Relaxed structures: Sr4Pd3Au5Sn2Ge6

In Sr4Pd3Au5Sn2Ge6, every Au atom was replaced by Co or Ni. Each began in the structure of Sr4Pd3Au5Sn2Ge6, and the atoms and the lattice relaxed within its symmetry.

Sr4Pd3Au5Sn2Ge6 (Fmm2), relaxed in r2SCAN:
{"group": "Fmm2", "cell": {"a": 8.944, "b": 8.965, "c": 21.647}, "sites": [["Au", "4a", 0, 0, 0.5751], ["Au", "8b", 0.25, 0.25, 0.4258], ["Au", "8d", 0.244, 0, 0.2495], ["Ge", "4a", 0, 0, 0.185], ["Ge", "4a", 0, 0, 0.6932], ["Ge", "8b", 0.25, 0.25, 0.3083], ["Ge", "8d", 0.2431, 0, 0.0031], ["Pd", "4a", 0, 0, 0.0693], ["Pd", "8c", 0, 0.2469, 0.2497], ["Sn", "8c", 0, 0.2482, 0.0013], ["Sr", "4a", 0, 0, 0.3709], ["Sr", "4a", 0, 0, 0.8685], ["Sr", "8b", 0.25, 0.25, 0.1313]]}

Sr4Co5Pd3Sn2Ge6 (Fmm2), spin-polarized, relaxed in PBEsol:
{"group": "Fmm2", "cell": {"a": 8.556, "b": 8.562, "c": 20.007}, "sites": [["Co", "4a", 0, 0, 0.9347], ["Co", "8b", 0.25, 0.25, 0.0674], ["Co", "8c", 0, 0.2452, 0.7488], ["Ge", "4a", 0, 0, 0.3035], ["Ge", "4a", 0, 0, 0.8168], ["Ge", "8b", 0.25, 0.25, 0.1854], ["Ge", "8c", 0, 0.2402, 0.0044], ["Pd", "4a", 0, 0, 0.4293], ["Pd", "8d", 0.2423, 0, 0.7488], ["Sn", "8d", 0.245, 0, 0.0028], ["Sr", "4a", 0, 0, 0.1309], ["Sr", "4a", 0, 0, 0.6257], ["Sr", "8b", 0.25, 0.25, 0.372]]}

Sr4Ni5Pd3Sn2Ge6 (Fmm2), relaxed in PBEsol:
{"group": "Fmm2", "cell": {"a": 8.56, "b": 8.572, "c": 20.187}, "sites": [["Ge", "4a", 0, 0, 0.3052], ["Ge", "4a", 0, 0, 0.8146], ["Ge", "8b", 0.25, 0.25, 0.1865], ["Ge", "8c", 0, 0.2433, 0.0031], ["Ni", "4a", 0, 0, 0.9326], ["Ni", "8b", 0.25, 0.25, 0.0684], ["Ni", "8c", 0, 0.2458, 0.749], ["Pd", "4a", 0, 0, 0.4302], ["Pd", "8d", 0.2439, 0, 0.749], ["Sn", "8d", 0.2435, 0, 0.0027], ["Sr", "4a", 0, 0, 0.1301], ["Sr", "4a", 0, 0, 0.6257], ["Sr", "8b", 0.25, 0.25, 0.3722]]}

Sr4Ni5Pd3Sn2Ge6 (Fmm2), held on the lattice of Sr4Pd3Au5Sn2Ge6, relaxed in r2SCAN:
{"group": "Fmm2", "cell": {"a": 8.942, "b": 8.961, "c": 21.656}, "sites": [["Ge", "4a", 0, 0, 0.1974], ["Ge", "4a", 0, 0, 0.71], ["Ge", "8b", 0.25, 0.25, 0.3116], ["Ge", "8d", 0.2483, 0, 0.4912], ["Ni", "4a", 0, 0, 0.5354], ["Ni", "8b", 0.25, 0.25, 0.4316], ["Ni", "8d", 0.2474, 0, 0.2548], ["Pd", "4a", 0, 0, 0.0755], ["Pd", "8c", 0, 0.2432, 0.255], ["Sn", "8c", 0, 0.235, 0.9958], ["Sr", "4a", 0, 0, 0.3719], ["Sr", "4a", 0, 0, 0.8706], ["Sr", "8b", 0.25, 0.25, 0.1296]]}

Sr4Ni5Pd3Sn2Ge6 (Fmm2), held on the lattice of Sr4Pd3Au5Sn2Ge6, relaxed in PBEsol:
{"group": "Fmm2", "cell": {"a": 8.87, "b": 8.889, "c": 21.515}, "sites": [["Ge", "4a", 0, 0, 0.1958], ["Ge", "4a", 0, 0, 0.7069], ["Ge", "8b", 0.25, 0.25, 0.3121], ["Ge", "8d", 0.2465, 0, 0.4924], ["Ni", "4a", 0, 0, 0.5424], ["Ni", "8b", 0.25, 0.25, 0.4311], ["Ni", "8d", 0.2467, 0, 0.2542], ["Pd", "4a", 0, 0, 0.0736], ["Pd", "8c", 0, 0.2438, 0.2544], ["Sn", "8c", 0, 0.2393, 0.9955], ["Sr", "4a", 0, 0, 0.3717], ["Sr", "4a", 0, 0, 0.8709], ["Sr", "8b", 0.25, 0.25, 0.1296]]}
